Relaxed structures: Pd2Te3

One point defect at a time was put into Pd2Te3: Te vacancy (6-fold site); Pd-on-Te antisite (3-fold site); Pd interstitial. The perfect cell has 35 atoms. Its lattice was held, and the atoms relaxed.

Pd2Te3 (R-3m), relaxed in r2SCAN:
{"group": "R-3m", "cell": {"a": 4.013, "c": 25.335}, "sites": [["Pd", "6c", 0, 0, 0.3991], ["Te", "3a", 0, 0, 0], ["Te", "6c", 0, 0, 0.2141]]}

Pd2Te3 (R-3m), relaxed in PBEsol:
{"group": "R-3m", "cell": {"a": 3.978, "c": 24.809}, "sites": [["Pd", "6c", 0, 0, 0.399], ["Te", "3a", 0, 0, 0], ["Te", "6c", 0, 0, 0.2136]]}

Pd2Te3 (R-3m), relaxed in r2SCAN+D3(BJ):
{"group": "R-3m", "cell": {"a": 3.986, "c": 25.063}, "sites": [["Pd", "6c", 0, 0, 0.3991], ["Te", "3a", 0, 0, 0], ["Te", "6c", 0, 0, 0.2132]]}

A neutral Te vacancy (6-fold site) in Pd2Te3 (R-3m), 35-atom cell, relaxed in r2SCAN:
{"group": "R-3", "cell": {"a": 10.616, "c": 25.335}, "sites": [["Pd", "6c", 0, 0, 0.4001], ["Pd", "18f", 0.0487, 0.2405, 0.0626], ["Pd", "18f", 0.0494, 0.2366, 0.2663], ["Te", "6c", 0, 0, 0.2107], ["Te", "18f", 0.0466, 0.231, 0.8858], ["Te", "18f", 0.0487, 0.2362, 0.4538], ["Te", "18f", 0.0506, 0.2415, 0.6671]]}

A neutral Te vacancy (6-fold site) in Pd2Te3 (R-3m), 35-atom cell, relaxed in PBEsol:
{"group": "R-3", "cell": {"a": 10.524, "c": 24.809}, "sites": [["Pd", "6c", 0, 0, 0.4001], ["Pd", "18f", 0.048, 0.8121, 0.0615], ["Pd", "18f", 0.0512, 0.8137, 0.2665], ["Te", "6c", 0, 0, 0.2106], ["Te", "18f", 0.0442, 0.8076, 0.4534], ["Te", "18f", 0.0476, 0.8141, 0.8847], ["Te", "18f", 0.0501, 0.81, 0.667]]}

A neutral Te vacancy (6-fold site) in Pd2Te3 (R-3m), 35-atom cell, relaxed in r2SCAN+D3(BJ):
{"group": "R-3", "cell": {"a": 10.547, "c": 25.063}, "sites": [["Pd", "6c", 0, 0, 0.4003], ["Pd", "18f", 0.0482, 0.238, 0.0619], ["Pd", "18f", 0.0501, 0.2367, 0.2664], ["Te", "6c", 0, 0, 0.2099], ["Te", "18f", 0.0468, 0.2318, 0.8849], ["Te", "18f", 0.047, 0.2365, 0.4546], ["Te", "18f", 0.05, 0.2409, 0.6668]]}

A neutral Pd-on-Te antisite (3-fold site) in Pd2Te3 (R-3m), 35-atom cell, relaxed in r2SCAN:
{"group": "R3", "cell": {"a": 10.616, "c": 25.335}, "sites": [["Pd", "3a", 0, 0, 0.1694], ["Pd", "3a", 0, 0, 0.3871], ["Pd", "3a", 0, 0, 0.9679], ["Pd", "9b", 0.0498, 0.2405, 0.8388], ["Pd", "9b", 0.0514, 0.241, 0.6362], ["Pd", "9b", 0.1384, 0.7124, 0.1736], ["Pd", "9b", 0.1716, 0.7075, 0.9756], ["Te", "3a", 0, 0, 0.5711], ["Te", "3a", 0, 0, 0.7874], ["Te", "9b", 0.0441, 0.2242, 0.4494], ["Te", "9b", 0.0457, 0.2316, 0.2381], ["Te", "9b", 0.0572, 0.2473, 0.02], ["Te", "9b", 0.1381, 0.7216, 0.3544], ["Te", "9b", 0.1414, 0.7155, 0.7846], ["Te", "9b", 0.1605, 0.7337, 0.5684]]}

A neutral Pd-on-Te antisite (3-fold site) in Pd2Te3 (R-3m), 35-atom cell, relaxed in PBEsol:
{"group": "R3", "cell": {"a": 10.524, "c": 24.809}, "sites": [["Pd", "3a", 0, 0, 0.0333], ["Pd", "3a", 0, 0, 0.2609], ["Pd", "3a", 0, 0, 0.4597], ["Pd", "9b", 0.0357, 0.8549, 0.1168], ["Pd", "9b", 0.0474, 0.8046, 0.9207], ["Pd", "9b", 0.1438, 0.4242, 0.4592], ["Pd", "9b", 0.1477, 0.4267, 0.2569], ["Te", "3a", 0, 0, 0.6449], ["Te", "3a", 0, 0, 0.8566], ["Te", "9b", 0.0473, 0.8068, 0.3129], ["Te", "9b", 0.0584, 0.8039, 0.742], ["Te", "9b", 0.0653, 0.8283, 0.5272], ["Te", "9b", 0.1442, 0.4149, 0.076], ["Te", "9b", 0.1456, 0.4349, 0.8597], ["Te", "9b", 0.1489, 0.4351, 0.6434]]}

A neutral Pd-on-Te antisite (3-fold site) in Pd2Te3 (R-3m), 35-atom cell, relaxed in r2SCAN+D3(BJ):
{"group": "R3", "cell": {"a": 10.547, "c": 25.063}, "sites": [["Pd", "3a", 0, 0, 0.17], ["Pd", "3a", 0, 0, 0.3832], ["Pd", "3a", 0, 0, 0.9687], ["Pd", "9b", 0.0469, 0.2395, 0.8386], ["Pd", "9b", 0.0512, 0.2405, 0.6365], ["Pd", "9b", 0.1391, 0.7129, 0.1732], ["Pd", "9b", 0.1638, 0.7091, 0.9743], ["Te", "3a", 0, 0, 0.5704], ["Te", "3a", 0, 0, 0.7863], ["Te", "9b", 0.0438, 0.2242, 0.4478], ["Te", "9b", 0.0452, 0.2315, 0.2393], ["Te", "9b", 0.0552, 0.2457, 0.0218], ["Te", "9b", 0.1395, 0.7204, 0.3559], ["Te", "9b", 0.1419, 0.7159, 0.7842], ["Te", "9b", 0.156, 0.7284, 0.5689]]}

A neutral Pd interstitial in Pd2Te3 (R-3m), 35-atom cell, relaxed in r2SCAN:
{"group": "R-3", "cell": {"a": 10.616, "c": 25.335}, "sites": [["Pd", "3a", 0, 0, 0], ["Pd", "6c", 0, 0, 0.1101], ["Pd", "18f", 0.0414, 0.2367, 0.7681], ["Pd", "18f", 0.05, 0.2334, 0.5663], ["Te", "3b", 0, 0, 0.5], ["Te", "6c", 0, 0, 0.2852], ["Te", "18f", 0.0472, 0.2427, 0.1685], ["Te", "18f", 0.0487, 0.2381, 0.3787], ["Te", "18f", 0.0488, 0.2437, 0.9467]]}

A neutral Pd interstitial in Pd2Te3 (R-3m), 35-atom cell, relaxed in PBEsol:
{"group": "R-3", "cell": {"a": 10.524, "c": 24.809}, "sites": [["Pd", "3b", 0, 0, 0.5], ["Pd", "6c", 0, 0, 0.3892], ["Pd", "18f", 0.041, 0.8047, 0.2683], ["Pd", "18f", 0.0502, 0.817, 0.0663], ["Te", "3a", 0, 0, 0], ["Te", "6c", 0, 0, 0.2145], ["Te", "18f", 0.0473, 0.8035, 0.6684], ["Te", "18f", 0.0485, 0.8105, 0.878], ["Te", "18f", 0.0493, 0.8044, 0.4471]]}

A neutral Pd interstitial in Pd2Te3 (R-3m), 35-atom cell, relaxed in r2SCAN+D3(BJ):
{"group": "R-3", "cell": {"a": 10.547, "c": 25.063}, "sites": [["Pd", "3a", 0, 0, 0], ["Pd", "6c", 0, 0, 0.1103], ["Pd", "18f", 0.041, 0.2364, 0.7682], ["Pd", "18f", 0.0502, 0.2336, 0.5662], ["Te", "3b", 0, 0, 0.5], ["Te", "6c", 0, 0, 0.286], ["Te", "18f", 0.0472, 0.2429, 0.1685], ["Te", "18f", 0.0485, 0.2378, 0.3779], ["Te", "18f", 0.0494, 0.2451, 0.9475]]}
